Relaxed structures: Mg2ScTi3S8

One point defect at a time was put into Mg2ScTi3S8: Ti vacancy; Sc-on-Ti antisite. The perfect cell has 28 atoms. Its lattice was held, and the atoms relaxed.

Mg2ScTi3S8 (R-3m), relaxed in r2SCAN:
{"group": "R-3m", "cell": {"a": 7.229, "c": 18.468}, "sites": [["Mg", "6c", 0, 0, 0.3716], ["S", "6c", 0, 0, 0.2407], ["S", "18h", 0.0193, 0.5097, 0.7562], ["Sc", "3a", 0, 0, 0], ["Ti", "9d", 0, 0.5, 0.5]]}

Mg2ScTi3S8 (R-3m), relaxed in PBEsol:
{"group": "R-3m", "cell": {"a": 7.148, "c": 18.411}, "sites": [["Mg", "6c", 0, 0, 0.3705], ["S", "6c", 0, 0, 0.2401], ["S", "18h", 0.0195, 0.5098, 0.7565], ["Sc", "3a", 0, 0, 0], ["Ti", "9d", 0, 0.5, 0.5]]}

A neutral Ti vacancy in Mg2ScTi3S8 (R-3m), 28-atom cell, relaxed in r2SCAN:
{"group": "C2/m", "cell": {"a": 12.522, "b": 7.229, "c": 13.001, "beta": 108.73}, "sites": [["Mg", "4i", 0.0714, 0.5, 0.2021], ["Mg", "4i", 0.0724, 0, 0.6868], ["S", "4i", 0.1297, 0, 0.889], ["S", "4i", 0.1336, 0, 0.3844], ["S", "4i", 0.1343, 0.5, 0.3968], ["S", "4i", 0.1362, 0.5, 0.8849], ["S", "8j", 0.1259, 0.2348, 0.1137], ["S", "8j", 0.1359, 0.2632, 0.6174], ["Sc", "4i", 0.2446, 0.5, 0.7419], ["Ti", "2a", 0, 0, 0], ["Ti", "4e", 0.25, 0.25, 0], ["Ti", "4f", 0.25, 0.25, 0.5]]}

A neutral Ti vacancy in Mg2ScTi3S8 (R-3m), 28-atom cell, relaxed in PBEsol:
{"group": "C2/m", "cell": {"a": 12.381, "b": 7.148, "c": 12.949, "beta": 108.58}, "sites": [["Mg", "4i", 0.0722, 0.5, 0.2055], ["Mg", "4i", 0.074, 0, 0.6885], ["S", "4i", 0.1298, 0, 0.8894], ["S", "4i", 0.1321, 0.5, 0.3997], ["S", "4i", 0.133, 0, 0.3849], ["S", "4i", 0.1364, 0.5, 0.8852], ["S", "8j", 0.1254, 0.2358, 0.1131], ["S", "8j", 0.1354, 0.266, 0.617], ["Sc", "4i", 0.2467, 0.5, 0.7432], ["Ti", "2a", 0, 0, 0], ["Ti", "4e", 0.25, 0.25, 0], ["Ti", "4f", 0.25, 0.25, 0.5]]}

A neutral Sc-on-Ti antisite in Mg2ScTi3S8 (R-3m), 28-atom cell, relaxed in r2SCAN:
{"group": "C2/m", "cell": {"a": 12.522, "b": 7.229, "c": 13.001, "beta": 108.73}, "sites": [["Mg", "4i", 0.0629, 0.5, 0.1917], ["Mg", "4i", 0.0659, 0, 0.6935], ["S", "4i", 0.1299, 0, 0.8893], ["S", "4i", 0.1335, 0.5, 0.3876], ["S", "4i", 0.1355, 0, 0.3848], ["S", "4i", 0.1389, 0.5, 0.8834], ["S", "8j", 0.1254, 0.2366, 0.1144], ["S", "8j", 0.1331, 0.2612, 0.6198], ["Sc", "2d", 0, 0.5, 0.5], ["Sc", "4i", 0.2457, 0, 0.2487], ["Ti", "2a", 0, 0, 0], ["Ti", "4e", 0.25, 0.25, 0], ["Ti", "4f", 0.25, 0.25, 0.5]]}

A neutral Sc-on-Ti antisite in Mg2ScTi3S8 (R-3m), 28-atom cell, relaxed in PBEsol:
{"group": "C2/m", "cell": {"a": 12.381, "b": 7.148, "c": 12.949, "beta": 108.58}, "sites": [["Mg", "4i", 0.0633, 0.5, 0.1936], ["Mg", "4i", 0.0665, 0, 0.695], ["S", "4i", 0.1301, 0, 0.8902], ["S", "4i", 0.1343, 0.5, 0.3885], ["S", "4i", 0.1356, 0, 0.3857], ["S", "4i", 0.1394, 0.5, 0.8838], ["S", "8j", 0.1251, 0.2368, 0.1137], ["S", "8j", 0.1334, 0.2616, 0.6198], ["Sc", "2d", 0, 0.5, 0.5], ["Sc", "4i", 0.2451, 0, 0.2485], ["Ti", "2a", 0, 0, 0], ["Ti", "4e", 0.25, 0.25, 0], ["Ti", "4f", 0.25, 0.25, 0.5]]}
